Computed properties of Na3Fe3PdO8 (R-3m)

Na3Fe3PdO8 was modelled from Na3Fe3NiO8 (R-3m; itself made from Li3Fe3NiO8 by substitution) by replacing Ni by Pd.

How was it computed?
We optimised the atoms and lattice with plane-wave PBEsol in VASP, keeping the symmetry. For comparison we relaxed it with the machine-learned potential PET-OMat-S.

Computing times, on virtual CPUs of a shared server
Method | k-points | One run
PBEsol (VASP) | 7×7×7 | 2.7 min on 8 CPUs
PET-OMat-S | n/a | under 1 s on 1 CPU
One run is the wall time to compute the 15-atom cell from scratch, at fixed geometry with those k-points, plus any analysis of its bands, orbitals and charges, which differs between methods.

The density of states is a broadened average over interpolated bands, and can be 20% or more from the value at the Fermi level itself. PBEsol often misses the gap of magnetic compounds like this one. Bulk Na3Fe3PdO8 was computed with parallel spins. At its relaxed geometry under PBEsol, one antiparallel start ends about 75 meV per magnetic atom lower, so the moment, gap and stability given are not the ground state's. A review of the runs doubts the volume per atom, density of states, spin moment per atom and formation energy from PBEsol (VASP), as the run may have ended in a false, metastable or unconverged electronic or spin state.

Where are the atoms?
Trigonal, R-3m (No. 166, hexagonal axes), with a = 6.004 Å, c = 16.249 Å
O 6c (0, 0, 0.2680), 18h (0.1637, 0.3274, 0.0654)
Na 9d (0, 1/2, 1/2)
Fe 9e (0, 1/2, 0)
Pd 3a (0, 0, 0)

What is known of its stability?
At 0 K, PET-OMat-S finds no imaginary vibration at the zone centre.

What does the calculation predict?
Formation energy (eV/atom): PBEsol gives −1.243
Spin moment per atom (μB): PBEsol gives 0.93
Volume per atom (Å³): PBEsol gives 11.27, PET-OMat-S gives 11.78
Bulk modulus (GPa): PET-OMat-S gives 93
Density of states within 0.4 eV of E_F (states/eV per atom): PBEsol gives 0.53

It has no band gap in PBEsol, and the states at the Fermi level are mainly Fe d and O p. In Quantum ESPRESSO, PBEsol gives a density of states within 0.4 eV of E_F of 0.42 states/eV per atom.